Relaxed structures: TiNbZn4

One point defect at a time was put into TiNbZn4: Nb vacancy; B interstitial. The perfect cell has 24 atoms. Its lattice was held, and the atoms relaxed.

TiNbZn4 (F-43m), relaxed in r2SCAN+SOC:
{"group": "F-43m", "cell": {"a": 7.063}, "sites": [["Nb", "4c", 0.25, 0.25, 0.25], ["Ti", "4a", 0, 0, 0], ["Zn", "16e", 0.125, 0.125, 0.625]]}

A neutral Nb vacancy in TiNbZn4 (F-43m), 24-atom cell, relaxed in r2SCAN:
{"group": "P-43m", "cell": {"a": 7.063}, "sites": [["Nb", "3c", 0, 0.5, 0.5], ["Ti", "4e", 0.2482, 0.2482, 0.7518], ["Zn", "4e", 0.3757, 0.3757, 0.3757], ["Zn", "12i", 0.1269, 0.1269, 0.3779]]}

A neutral Nb vacancy in TiNbZn4 (F-43m), 24-atom cell, relaxed in PBEsol:
{"group": "P-43m", "cell": {"a": 7.018}, "sites": [["Nb", "3c", 0, 0.5, 0.5], ["Ti", "4e", 0.2489, 0.2489, 0.7511], ["Zn", "4e", 0.3756, 0.3756, 0.3756], ["Zn", "12i", 0.1267, 0.1267, 0.3777]]}

A neutral Nb vacancy in TiNbZn4 (F-43m), 24-atom cell, relaxed in r2SCAN+SOC:
{"group": "P-43m", "cell": {"a": 7.063}, "sites": [["Nb", "3c", 0, 0.5, 0.5], ["Ti", "4e", 0.2482, 0.2482, 0.7518], ["Zn", "4e", 0.3757, 0.3757, 0.3757], ["Zn", "12i", 0.1269, 0.1269, 0.3779]]}

A neutral B interstitial in TiNbZn4 (F-43m), 24-atom cell, relaxed in r2SCAN:
{"group": "Cmm2", "cell": {"a": 9.988, "b": 9.988, "c": 7.063}, "sites": [["B", "2b", 0, 0.5, 0.2298], ["Nb", "4d", 0.2428, 0, 0.7571], ["Nb", "4e", 0, 0.2694, 0.2473], ["Ti", "2a", 0, 0, 0.0011], ["Ti", "2b", 0, 0.5, 0.9443], ["Ti", "4c", 0.25, 0.25, 0.5002], ["Zn", "4d", 0.118, 0, 0.3664], ["Zn", "4d", 0.1492, 0.5, 0.4166], ["Zn", "4e", 0, 0.1244, 0.6217], ["Zn", "4e", 0, 0.37, 0.6201], ["Zn", "8f", 0.1252, 0.2482, 0.8737], ["Zn", "8f", 0.2496, 0.3752, 0.1251]]}

A neutral B interstitial in TiNbZn4 (F-43m), 24-atom cell, relaxed in PBEsol:
{"group": "Cmm2", "cell": {"a": 9.925, "b": 9.925, "c": 7.018}, "sites": [["B", "2b", 0, 0.5, 0.2292], ["Nb", "4d", 0.2431, 0, 0.758], ["Nb", "4e", 0, 0.2686, 0.2474], ["Ti", "2a", 0, 0, 0.0005], ["Ti", "2b", 0, 0.5, 0.9428], ["Ti", "4c", 0.25, 0.25, 0.5], ["Zn", "4d", 0.1179, 0, 0.3657], ["Zn", "4d", 0.1493, 0.5, 0.4172], ["Zn", "4e", 0, 0.1242, 0.6217], ["Zn", "4e", 0, 0.3696, 0.6195], ["Zn", "8f", 0.1251, 0.248, 0.874], ["Zn", "8f", 0.2487, 0.3753, 0.1255]]}

A neutral B interstitial in TiNbZn4 (F-43m), 24-atom cell, relaxed in r2SCAN+SOC:
{"group": "Cmm2", "cell": {"a": 9.988, "b": 9.988, "c": 7.063}, "sites": [["B", "2b", 0, 0.5, 0.2298], ["Nb", "4d", 0.2428, 0, 0.7571], ["Nb", "4e", 0, 0.2693, 0.2473], ["Ti", "2a", 0, 0, 0.0011], ["Ti", "2b", 0, 0.5, 0.9443], ["Ti", "4c", 0.25, 0.25, 0.5002], ["Zn", "4d", 0.118, 0, 0.3664], ["Zn", "4d", 0.1492, 0.5, 0.4166], ["Zn", "4e", 0, 0.1244, 0.6217], ["Zn", "4e", 0, 0.37, 0.6201], ["Zn", "8f", 0.1252, 0.2482, 0.8737], ["Zn", "8f", 0.2496, 0.3752, 0.1251]]}
